La2Pt3Si (Pmm2)

The starting structure is a calculated one from the Alexandria database (agm003411770).

The DFT code relaxed the cell in PBEsol, with the DFT code's soft PAW datasets, plane waves to 420 eV, Gaussian smearing of 0.1 eV. A copy was also relaxed with the hybrid HSE06.

Computing times, on virtual CPUs of a shared AMD EPYC server
Method | k-points | One run
PBEsol | 10×9×5 | 36 s on 1 CPU
r2SCAN | 10×9×5 | 58 s on 1 CPU
HSE06 | 8×7×4 | 2.4 min on 4 CPUs
One run is the wall time to compute the 6-atom cell from scratch, at fixed geometry with those k-points, plus any analysis of its bands, orbitals and charges, which differs between methods.

The plasma energy is the unscreened one, from the bands' slopes on the Fermi surface, which was sampled on a fine grid of its own, and not on the k-mesh. It is not the plasmon's energy, which is shifted by transitions between bands. Among metals that have been measured, Drude fits to optical data mostly come within 10% of such values for simple and noble metals. They are up to about 40% lower for transition metals and their compounds, and lower still for strongly correlated ones. The mean over directions is a root mean square. Spin-orbit coupling can matter with Pt: in tests on metals with 5d elements, it lowered the plasma energy by 5% typically and 17% at most. The resistivity is only the part that phonons cause in a perfect, ordered crystal, by the Boltzmann equation with harmonic phonons and no thermal expansion. In tests, half of 74 compounds measured 1.1 to 2 times r2SCAN's value, or 1.2 to 2.1 times PBEsol's, in part from their defects. A quarter measured more, carbides often several times as much, and a few about a third less than was computed. Spin-orbit coupling is left out, and can matter with Pt: in tests with Ta, W, Re, Ir and Pt, leaving it out put the resistivity 4 to 36% low. The mean over directions is the inverse of the mean conductivity, and is near a polycrystal's value. HSE06 tends to make a metal's bands too wide and its moments too large, so a GGA is often nearer to measurement.

The crystal is orthorhombic (Pmm2). Its primitive cell in JSON:
{"lattice_angstrom": [[3.9376, 0.0, 0.0], [0.0, 4.261, 0.0], [0.0, 0.0, 7.7374]], "species": ["Si", "La", "La", "Pt", "Pt", "Pt"], "fractional": [[0.5, 0.5, 0.8136], [0.0, 0.0, 0.0014], [0.0, 0.5, 0.4813], [0.5, 0.0, 0.3332], [0.5, 0.0, 0.6795], [0.5, 0.5, 0.1198]]}

Formation energy (eV/atom): PBEsol gives −1.069, HSE06 gives −1.231
Volume per atom (Å³): PBEsol gives 21.64, HSE06 gives 22.26
Resistivity from phonons at 300 K (mean over directions), in μΩ cm: PBEsol gives 55.9
Drude plasma energy (mean over directions), in eV: PBEsol gives 3.54

It has no band gap in PBEsol. It has none in HSE06 either.

At 0 K, PBEsol finds no imaginary vibration in a supercell of 108 atoms, though the machine-learned potential SevenNet-l3i5 finds almost no stiffness against one strain.